Relaxed structures: Sc8FeCu2

Films of Sc8FeCu2 with (110) faces were cut to different thicknesses. Each has the bulk's composition, and bare surfaces. Indices refer to the conventional cell of the ordered crystal (C2/m). The in-plane lattice was held at the bulk's, and all atoms relaxed.

Sc8FeCu2 (C2/m), relaxed in r2SCAN:
{"group": "C2/m", "cell": {"a": 15.686, "b": 4.753, "c": 6.2, "beta": 109.18}, "sites": [["Cu", "4i", 0.1821, 0.5, 0.704], ["Fe", "2a", 0, 0, 0], ["Sc", "4i", 0.0299, 0.5, 0.7976], ["Sc", "4i", 0.0941, 0, 0.4341], ["Sc", "4i", 0.165, 0, 0.9686], ["Sc", "4i", 0.1946, 0.5, 0.3023]]}

The (110) surface of Sc8FeCu2 (C2/m), 4.5 Å film, relaxed in r2SCAN:
11
Lattice="6.1992 -0.0087 0 -2.5633 7.7843 0 0 0 17.2086" pbc="T T F"
Sc 0.995 0.407 6.723
Sc 2.591 5.404 7.343
Sc -0.736 3.452 7.559
Cu -0.343 6.046 7.782
Sc 4.046 0.304 8.22
Fe -0.002 1.447 8.604
Sc 2.149 2.582 8.989
Cu 3.975 4.625 9.427
Sc -1.831 7.228 9.649
Sc 1.041 5.266 9.865
Sc 5.2 2.479 10.486

The (110) surface of Sc8FeCu2 (C2/m), 4.5 Å film, relaxed in PBEsol:
11
Lattice="6.1391 0.0001 0 -2.5275 7.6906 0 0 0 17.2086" pbc="T T F"
Sc 0.991 0.397 6.748
Sc 2.588 5.361 7.354
Sc -0.745 3.378 7.526
Cu -0.378 5.958 7.814
Sc 3.992 0.286 8.268
Fe 0 1.431 8.604
Sc 2.147 2.576 8.94
Cu 3.99 4.594 9.394
Sc -1.782 7.174 9.682
Sc 1.024 5.191 9.855
Sc 5.148 2.464 10.46

The (110) surface of Sc8FeCu2 (C2/m), 8.9 Å film, relaxed in r2SCAN:
22
Lattice="6.1992 -0.0087 0 -2.5633 7.7843 0 0 0 21.6761" pbc="T T F"
Sc 0.339 0.591 6.666
Sc 2.579 5.485 7.311
Cu -0.131 6.346 7.262
Sc -0.841 3.737 7.699
Sc 2.29 2.587 8.184
Sc 4.095 0.08 8.846
Fe 0.046 1.527 8.757
Sc -1.517 6.932 9.315
Cu 3.431 4.729 9.909
Sc 0.884 4.875 9.979
Sc 4.733 2.589 10.616
Sc 1.46 1.744 11.06
Sc 2.746 7.243 11.697
Cu 0.199 7.389 11.767
Sc -1.053 5.194 12.361
Sc 2.098 4.254 12.83
Fe -0.052 2.815 12.92
Sc 3.903 1.747 13.492
Sc 0.835 0.606 13.977
Cu 3.761 5.772 14.414
Sc 1.051 6.633 14.365
Sc -0.345 3.752 15.011

The (110) surface of Sc8FeCu2 (C2/m), 8.9 Å film, relaxed in PBEsol:
22
Lattice="6.1391 0.0001 0 -2.5275 7.6906 0 0 0 21.6761" pbc="T T F"
Sc 0.221 0.625 6.722
Sc 2.501 5.416 7.347
Cu -0.123 6.4 7.252
Sc -0.825 3.755 7.753
Sc 2.277 2.522 8.186
Fe 0.038 1.544 8.811
Sc 4.052 0.072 8.905
Sc -1.494 6.859 9.322
Cu 3.407 4.687 9.899
Sc 0.879 4.804 9.989
Sc 4.676 2.561 10.621
Sc 1.463 1.731 11.055
Sc 2.733 7.179 11.687
Cu 0.205 7.296 11.777
Sc -1.033 5.124 12.354
Sc 2.087 4.22 12.771
Fe -0.038 2.748 12.865
Sc 3.863 1.77 13.49
Sc 0.825 0.537 13.923
Sc 1.111 6.567 14.329
Cu 3.735 5.583 14.424
Sc -0.221 3.667 14.954

The (110) surface of Sc8FeCu2 (C2/m), 13.4 Å film, relaxed in r2SCAN:
33
Lattice="6.1992 -0.0087 0 -2.5633 7.7843 0 0 0 26.1437" pbc="T T F"
Sc 0.754 0.455 6.643
Sc 2.774 5.478 7.293
Cu -0.043 6.028 7.37
Sc -0.872 3.47 7.588
Sc 2.268 2.648 8.287
Sc 4.144 0.107 8.698
Fe 0.085 1.466 8.729
Sc -1.459 6.954 9.344
Sc 0.833 4.884 9.842
Cu 3.427 4.736 9.937
Sc 4.746 2.583 10.667
Sc 1.398 1.768 11.048
Sc 2.725 7.192 11.616
Cu 0.202 7.399 11.665
Sc -1.008 5.246 12.333
Sc 2.215 4.24 12.613
Fe -0.004 2.895 13.072
Sc 3.976 1.541 13.53
Sc 1 0.544 13.811
Cu 3.426 6.166 14.479
Sc 0.902 6.374 14.528
Sc 4.793 4.013 15.096
Sc 1.445 3.199 15.477
Cu 2.764 1.045 16.207
Sc 5.358 0.897 16.301
Sc -1.112 6.621 16.799
Fe -0.093 4.324 17.415
Sc 2.047 5.674 17.446
Sc 3.923 3.133 17.857
Sc 0.864 2.32 18.555
Cu 3.671 7.538 18.773
Sc 3.417 0.303 18.851
Sc -0.762 5.334 19.501

The (110) surface of Sc8FeCu2 (C2/m), 13.4 Å film, relaxed in PBEsol:
33
Lattice="6.1391 0.0001 0 -2.5275 7.6906 0 0 0 26.1437" pbc="T T F"
Sc 0.716 0.451 6.72
Sc 2.785 5.408 7.374
Cu -0.024 5.961 7.431
Sc -0.852 3.418 7.655
Sc 2.269 2.594 8.33
Sc 4.129 0.101 8.736
Fe 0.092 1.473 8.811
Sc -1.408 6.896 9.399
Sc 0.834 4.818 9.87
Cu 3.412 4.702 9.97
Sc 4.678 2.544 10.699
Sc 1.385 1.773 11.079
Sc 2.725 7.102 11.63
Cu 0.22 7.318 11.686
Sc -0.988 5.173 12.339
Sc 2.202 4.193 12.627
Fe 0 2.861 13.072
Sc 3.937 1.53 13.517
Sc 0.988 0.55 13.804
Cu 3.392 6.096 14.458
Sc 0.886 6.311 14.514
Sc 4.754 3.95 15.065
Sc 1.461 3.179 15.445
Cu 2.727 1.021 16.174
Sc 5.305 0.905 16.274
Sc -1.119 6.517 16.745
Fe -0.092 4.25 17.333
Sc 2.011 5.622 17.408
Sc 3.87 3.129 17.814
Sc 0.852 2.305 18.488
Cu 3.636 7.453 18.713
Sc 3.354 0.315 18.77
Sc -0.716 5.272 19.424
